Relaxed structures: RuSi

In RuSi, one Ru atom in 16 was replaced by Er or Lu. All runs used one cell of 32 atoms, in which the atoms and the lattice relaxed.

RuSi (P213), relaxed in r2SCAN+D3(BJ)-ATM+SOC (our DFT code):
{"group": "P2_13", "cell": {"a": 4.691}, "sites": [["Ru", "4a", 0.1303, 0.8697, 0.3697], ["Si", "4a", 0.162, 0.662, 0.838]]}

RuSi (P213), relaxed in TM (VASP):
{"group": "P2_13", "cell": {"a": 4.69}, "sites": [["Ru", "4a", 0.1333, 0.8667, 0.3667], ["Si", "4a", 0.1605, 0.6605, 0.8395]]}

RuSi (P213), relaxed in rev-vdW-DF2 (CP2K):
{"group": "P2_13", "cell": {"a": 4.74}, "sites": [["Ru", "4a", 0.1281, 0.8719, 0.3719], ["Si", "4a", 0.1633, 0.6633, 0.8367]]}

Lu substituting for Ru in RuSi (P213), 1 in 16, relaxed in r2SCAN (our DFT code):
{"group": "R3", "cell": {"a": 13.346, "c": 8.284}, "sites": [["Lu", "3a", 0, 0, 0.9043], ["Ru", "9b", 0.0439, 0.7033, 0.7021], ["Ru", "9b", 0.0462, 0.203, 0.7027], ["Ru", "9b", 0.1273, 0.0012, 0.3733], ["Ru", "9b", 0.1645, 0.3362, 0.2117], ["Ru", "9b", 0.1668, 0.4604, 0.7076], ["Si", "3a", 0, 0, 0.5816], ["Si", "9b", 0.0042, 0.5016, 0.5842], ["Si", "9b", 0.0201, 0.3863, 0.1388], ["Si", "9b", 0.0239, 0.8776, 0.1545], ["Si", "9b", 0.0273, 0.808, 0.4724], ["Si", "9b", 0.1848, 0.7288, 0.4575]]}

Lu substituting for Ru in RuSi (P213), 1 in 16, relaxed in PBEsol (our DFT code):
{"group": "R3", "cell": {"a": 13.304, "c": 8.25}, "sites": [["Lu", "3a", 0, 0, 0.9046], ["Ru", "9b", 0.0441, 0.7024, 0.7015], ["Ru", "9b", 0.0469, 0.2026, 0.7024], ["Ru", "9b", 0.128, 0.0023, 0.3729], ["Ru", "9b", 0.1643, 0.3361, 0.2132], ["Ru", "9b", 0.1659, 0.4601, 0.7069], ["Si", "3a", 0, 0, 0.5826], ["Si", "9b", 0.0039, 0.5015, 0.5849], ["Si", "9b", 0.0196, 0.3859, 0.1385], ["Si", "9b", 0.0234, 0.8776, 0.1541], ["Si", "9b", 0.0272, 0.8084, 0.4722], ["Si", "9b", 0.1846, 0.7275, 0.4578]]}

Lu substituting for Ru in RuSi (P213), 1 in 16, relaxed in r2SCAN+D3(BJ)-ATM+SOC (our DFT code):
{"group": "R3", "cell": {"a": 13.306, "c": 8.259}, "sites": [["Lu", "3a", 0, 0, 0.9044], ["Ru", "9b", 0.0441, 0.7029, 0.7017], ["Ru", "9b", 0.0466, 0.2028, 0.7025], ["Ru", "9b", 0.1277, 0.0019, 0.3731], ["Ru", "9b", 0.1645, 0.3362, 0.2126], ["Ru", "9b", 0.1663, 0.4603, 0.7072], ["Si", "3a", 0, 0, 0.5822], ["Si", "9b", 0.004, 0.5015, 0.5846], ["Si", "9b", 0.0198, 0.3861, 0.1388], ["Si", "9b", 0.0236, 0.8774, 0.1544], ["Si", "9b", 0.0275, 0.8083, 0.4721], ["Si", "9b", 0.1847, 0.7283, 0.4573]]}

Lu substituting for Ru in RuSi (P213), 1 in 16, relaxed in HSE06 (VASP):
{"group": "R3", "cell": {"a": 13.289, "c": 8.262}, "sites": [["Lu", "3a", 0, 0, 0.9039], ["Ru", "9b", 0.0444, 0.203, 0.7024], ["Ru", "9b", 0.046, 0.7056, 0.7014], ["Ru", "9b", 0.1267, 0.0007, 0.3741], ["Ru", "9b", 0.165, 0.3358, 0.2107], ["Ru", "9b", 0.1666, 0.4604, 0.7095], ["Si", "3a", 0, 0, 0.5817], ["Si", "9b", 0.0055, 0.5019, 0.5844], ["Si", "9b", 0.0209, 0.3855, 0.1385], ["Si", "9b", 0.0238, 0.8783, 0.1543], ["Si", "9b", 0.0274, 0.8074, 0.4717], ["Si", "9b", 0.1838, 0.7288, 0.4578]]}

Lu substituting for Ru in RuSi (P213), 1 in 16, relaxed in rev-vdW-DF2 (CP2K):
{"group": "R3", "cell": {"a": 13.446, "c": 8.336}, "sites": [["Lu", "3a", 0, 0, 0.9056], ["Ru", "9b", 0.0434, 0.7034, 0.7019], ["Ru", "9b", 0.0457, 0.2029, 0.7036], ["Ru", "9b", 0.1269, 0.0003, 0.3738], ["Ru", "9b", 0.1643, 0.3361, 0.2102], ["Ru", "9b", 0.1677, 0.4607, 0.7078], ["Si", "3a", 0, 0, 0.5822], ["Si", "9b", 0.0041, 0.5018, 0.5833], ["Si", "9b", 0.0207, 0.3867, 0.1392], ["Si", "9b", 0.0245, 0.8786, 0.154], ["Si", "9b", 0.0266, 0.8072, 0.4723], ["Si", "9b", 0.1855, 0.7277, 0.4579]]}
